Computed properties of Zr2ScIr6Co3 (C2/m)

This crystal was derived from ZrIr2Co (P4/mmm) by replacing 33.3% of the Zr by Sc in an ordered pattern.

Our DFT code relaxed the cell in r2SCAN, with our DFT code's soft PAW datasets, plane waves to 500 eV, Gaussian smearing of 0.1 eV. That geometry also served for optB88-vdW+SOC (VASP). A copy was also relaxed with the hybrid HSE06 (our DFT code) and PBEsol (our DFT code).

Computing times, on virtual CPUs of a shared AMD EPYC server
Method | k-points | One run
r2SCAN (our DFT code) | 7×7×5 | 2.4 min on 2 CPUs
PBEsol (our DFT code) | 7×7×5 | 84 s on 2 CPUs
optB88-vdW+SOC (VASP) | 7×7×5 | not given
r2SCAN+rVV10 (our DFT code) | 7×7×5 | 2.1 min on 2 CPUs
HSE06 (our DFT code) | 7×7×5 | 3.4 min on 16 CPUs
PBEsol+DMFT (w2dynamics) | 8×8×6 | not given
One run is the wall time to compute the 12-atom cell from scratch, at fixed geometry with those k-points, plus any analysis of its bands, orbitals and charges, which differs between methods. DMFT's k-points and times are for primitive cells, which can have fewer atoms, and one run covers its bands and all the iterations of its loop.

r2SCAN tends to overstate a metal's moments. HSE06 tends to make a metal's bands too wide and its moments too large, so a GGA is often nearer to measurement. The density of states is a broadened average over interpolated bands, and can be 20% or more from the value at the Fermi level itself. The spins were started parallel, and another order may lie lower. A review of the runs doubts the density of states from HSE06 (our DFT code), as this method may have relaxed the cell to another structure than the given one.

Property | r2SCAN | HSE06 | PBEsol | optB88-vdW+SOC
Formation energy (eV/atom) | −0.535 | −0.733 | −0.502 | n/a
Spin moment per atom (μB) | 0.60 | 0.71 | 0.06 | 0.11
Volume per atom (Å³) | 14.96 | 15.19 | 14.22 | n/a
Bulk modulus (GPa) | 220 | n/a | 254 | n/a
Density of states within 0.4 eV of E_F (states/eV per atom) | 0.79 | 0.26 | 1.08 | 1.19
Shear modulus (GPa) | 97 | n/a | 127 | n/a
Debye temperature from elasticity (K) | 351 | n/a | 397 | n/a

It has no band gap in r2SCAN, and the states at the Fermi level are mainly Ir d and Co d. It has none in HSE06 either. Dynamical mean-field theory (PBEsol+DMFT in w2dynamics; U = 7.3 eV and J = 0.88 eV on Co d) describes the paramagnet at 600 K. Such results depend on U and J. The paramagnet is a Fermi liquid. It has a mass enhancement of 1.6 and unscreened d moments of up to 0.7 μB.

At 0 K, PBEsol finds no imaginary vibration at the zone centre.

{"space_group": "C2/m (No. 12)", "abc_angstrom": [9.37, 5.663, 6.779], "angles": [90, 93.79, 90], "sites": [["Co", "4i", 0.1653, 0, 0.6688], ["Co", "2b", 0, 0.5, 0], ["Sc", "2a", 0, 0, 0], ["Zr", "4i", 0.3348, 0, 0.3349], ["Ir", "4e", 0.25, 0.25, 0], ["Ir", "8j", 0.0839, 0.2486, 0.3321]]}